Relaxed structures: VCo2Ge

In VCo2Ge at 8 GPa, every V atom was replaced by Cr, Mn, Zn or Nb. Each began in the structure of VCo2Ge, and the atoms and the lattice relaxed at 8 GPa within its symmetry.

CrCo2Ge (Fm-3m), at 8 GPa, spin-polarized, relaxed in PBEsol (VASP):
{"group": "Fm-3m", "cell": {"a": 5.598}, "sites": [["Co", "8c", 0.25, 0.25, 0.25], ["Cr", "4a", 0, 0, 0], ["Ge", "4b", 0, 0, 0.5]]}

MnCo2Ge (Fm-3m), at 8 GPa, spin-polarized, relaxed in PBEsol (VASP):
{"group": "Fm-3m", "cell": {"a": 5.591}, "sites": [["Co", "8c", 0.25, 0.25, 0.25], ["Ge", "4b", 0, 0, 0.5], ["Mn", "4a", 0, 0, 0]]}

ZnCo2Ge (Fm-3m), at 8 GPa, relaxed in PBEsol (VASP):
{"group": "Fm-3m", "cell": {"a": 5.592}, "sites": [["Co", "8c", 0.25, 0.25, 0.25], ["Ge", "4b", 0, 0, 0.5], ["Zn", "4a", 0, 0, 0]]}

NbCo2Ge (Fm-3m), at 8 GPa, spin-polarized, relaxed in PBEsol (VASP):
{"group": "Fm-3m", "cell": {"a": 5.81}, "sites": [["Co", "8c", 0.25, 0.25, 0.25], ["Ge", "4b", 0, 0, 0.5], ["Nb", "4a", 0, 0, 0]]}
